Relaxed structures: AgCuAl2O4

One point defect at a time was put into AgCuAl2O4: Ag vacancy; O interstitial. The perfect cell has 32 atoms. Its lattice was held, and the atoms relaxed.

A neutral Ag vacancy in AgCuAl2O4 (P-6m2), 32-atom cell, relaxed in PBE (VASP):
{"group": "P-6m2", "cell": {"a": 5.802, "c": 11.877}, "sites": [["Ag", "3j", 0.1664, 0.3329, 0], ["Al", "2g", 0, 0, 0.2595], ["Al", "6n", 0.5026, 0.0053, 0.2566], ["Cu", "1d", "1/3", "2/3", 0.5], ["Cu", "3k", 0.3277, 0.1639, 0.5], ["O", "2h", "1/3", "2/3", 0.3421], ["O", "2i", "2/3", "1/3", 0.1832], ["O", "6n", 0.1662, 0.3323, 0.1792], ["O", "6n", 0.3294, 0.1647, 0.3441]]}

A neutral O interstitial in AgCuAl2O4 (P-6m2), 32-atom cell, relaxed in PBE (VASP):
{"group": "P-6m2", "cell": {"a": 5.802, "c": 11.877}, "sites": [["Ag", "1e", "2/3", "1/3", 0], ["Ag", "3j", 0.166, 0.3321, 0], ["Al", "2g", 0, 0, 0.2671], ["Al", "6n", 0.5002, 0.0005, 0.2571], ["Cu", "1d", "1/3", "2/3", 0.5], ["Cu", "3k", 0.3708, 0.1854, 0.5], ["O", "1b", 0, 0, 0.5], ["O", "2h", "1/3", "2/3", 0.3421], ["O", "2i", "2/3", "1/3", 0.1746], ["O", "6n", 0.1658, 0.3317, 0.1799], ["O", "6n", 0.3459, 0.1729, 0.339]]}
